Relaxed structures: LuPtBi

Films of LuPtBi with (110) faces were cut to different thicknesses. Each has the bulk's composition, and bare surfaces. The in-plane lattice was held at the bulk's, and all atoms relaxed.

LuPtBi (F-43m), relaxed in LDA (GPAW):
{"group": "F-43m", "cell": {"a": 6.514}, "sites": [["Bi", "4a", 0, 0, 0], ["Lu", "4b", 0, 0, 0.5], ["Pt", "4d", 0.25, 0.25, 0.75]]}

The (110) surface of LuPtBi (F-43m), 4.6 Å film, relaxed in LDA (GPAW):
6
Lattice="6.5138 0 0 0 4.606 0 0 0 15.3091" pbc="T T F"
Bi 3.269 2.303 6.267
Pt 1.584 0 6.7
Lu 0.032 2.303 6.666
Lu 3.289 0 8.643
Pt 4.841 2.303 8.609
Bi 0.012 0 9.042

The (110) surface of LuPtBi (F-43m), 6.9 Å film, relaxed in LDA (GPAW):
9
Lattice="6.5138 0 0 0 4.606 0 0 0 17.6183" pbc="T T F"
Bi 3.317 2.303 6.275
Lu 0.045 2.303 6.576
Pt 1.611 0 6.677
Lu 3.202 0 8.809
Bi 6.409 0 8.809
Pt 4.868 2.303 8.809
Pt 1.611 0 10.941
Lu 0.045 2.303 11.042
Bi 3.317 2.303 11.344

The (110) surface of LuPtBi (F-43m), 9.2 Å film, relaxed in LDA (GPAW):
12
Lattice="6.5138 0 0 0 4.606 0 0 0 19.9274" pbc="T T F"
Bi 3.32 2.303 6.29
Lu 0.05 2.303 6.606
Pt 1.625 0 6.685
Lu 3.223 0 8.774
Bi 6.454 0 8.848
Pt 4.869 2.303 8.795
Pt 1.613 0 11.132
Bi 3.197 2.303 11.08
Lu 6.48 2.303 11.153
Pt 4.882 2.303 13.242
Lu 3.307 0 13.321
Bi 0.063 0 13.638

The (110) surface of LuPtBi (F-43m), 11.5 Å film, relaxed in LDA (GPAW):
15
Lattice="6.5138 0 0 0 4.606 0 0 0 22.2366" pbc="T T F"
Bi 3.34 2.303 6.284
Lu 0.062 2.303 6.594
Pt 1.631 0 6.69
Lu 3.224 0 8.789
Bi 6.451 0 8.84
Pt 4.872 2.303 8.793
Pt 1.593 0 11.118
Bi 3.238 2.303 11.118
Lu 6.49 2.303 11.118
Lu 3.224 0 13.448
Bi 6.451 0 13.397
Pt 4.872 2.303 13.443
Pt 1.631 0 15.546
Lu 0.062 2.303 15.643
Bi 3.34 2.303 15.953
